Computed properties of CuC4N3 (Ima2)

CuC4N3 was built from AgC4N3 (Ima2) by replacing Ag by Cu.

We optimised the atoms and lattice with plane-wave HSE06+D3 in VASP, keeping the symmetry. For comparison we relaxed it with r2SCAN+D3(BJ) (our DFT code) and the machine-learned potential PET-OMat-S+D3(BJ).

Computing times, on virtual CPUs of a shared AMD EPYC server
Method | k-points | One run
HSE06+D3 (VASP) | 2×2×2 | not given
r2SCAN+D3(BJ) (our DFT code) | 5×5×5 | 59 s on 1 CPU
r2SCAN+rVV10 (VASP) | 5×5×5 | not given
sX-LDA (VASP) | 3×3×3 | not given
HSE06+BSE (VASP) | 5×5×5 | not given
PET-OMat-S+D3(BJ) | n/a | under 1 s on 1 CPU
One run is the wall time to compute the 16-atom cell from scratch, at fixed geometry with those k-points, plus any analysis of its bands, orbitals and charges, which differs between methods. Semilocal runs correct the energies, forces and stresses of HSE06+D3 (VASP) for a coarse k-mesh, and a single run's time leaves them out. The time of a method with +BSE in its name includes its semilocal bands and screening, but not the run whose gap it borrows.

The formation energy's elemental references include diamond-cubic C. HSE06+D3 (VASP): In tests on layered crystals, this functional mostly had a layer's own lattice within 1%, but put the layers 2 to 3% too far apart. The HSE06+D3 k-mesh is coarse, which can put its gap about 0.1 eV off.

Property | HSE06+D3 | r2SCAN+D3(BJ) | PET-OMat-S+D3(BJ)
Band gap (eV) | 4.15 | 2.80 | n/a
Formation energy (eV/atom) | n/a | 0.386 | 0.350
Volume per atom (Å³) | 14.72 | 13.55 | 14.15
Harmonic-mean electron mass (m_e) | n/a | 2.000 | n/a

In HSE06+D3 the valence edge is mainly Cu d. Excitons were added by the Bethe-Salpeter equation (HSE06+BSE, in VASP), on PBEsol bands moved rigidly to the gap of HSE06+D3. In tests, such excitons' binding energies lay up to 35% above those of published calculations. The ions are held still. In a polar crystal their screening weakens the real binding, at times severalfold if it is well under 1 eV. The equation's k-mesh and limited bands can put its refractive index 5% off, or 10% near the absorption edge. HSE06's gap is often 1 to 3 eV too narrow in a wide-gap crystal, and about 1 eV in a thin film, which puts the excitons too low by as much, and an index up to 15% too high. In HSE06+BSE, the lowest direct exciton's binding energy is 1.33 eV, the lowest bright exciton's energy is 3.29 eV and the mean refractive index at 589 nm is 2.24. The binding energy counts from the smallest direct gap, and that exciton is dark or weak.

A sample of this composition has been made, with a cell that fits I41md (Hunt et al., 2014).

At 0 K, HSE06+D3 finds no imaginary vibration at the zone centre, though PET-OMat-S+D3(BJ) finds almost no stiffness against one strain. In r2SCAN+D3(BJ) it is unstable against its elements.

The crystal is orthorhombic (Ima2). Its primitive cell in POSCAR format:
CuC4N3
1.0
-3.8765 5.3788 2.8237
3.8765 -5.3788 2.8237
3.8765 5.3788 -2.8237
C N Cu
8 6 2
Direct
0.4536 0.6632 0.2904
0.3728 0.1632 0.7096
0.7305 0.866 0.3645
0.5015 0.366 0.6355
0.869 0.1327 0.5486
0.5841 0.3204 0.4514
0.869 0.8204 0.2363
0.5841 0.6327 0.7637
0.2735 0.9991 0.7744
0.2248 0.4991 0.2256
0.9789 0.7788 0.1249
0.6539 0.854 0.8751
0.9789 0.354 0.7001
0.6539 0.2788 0.2999
0.1084 0.7293 0.8791
0.8501 0.2293 0.1209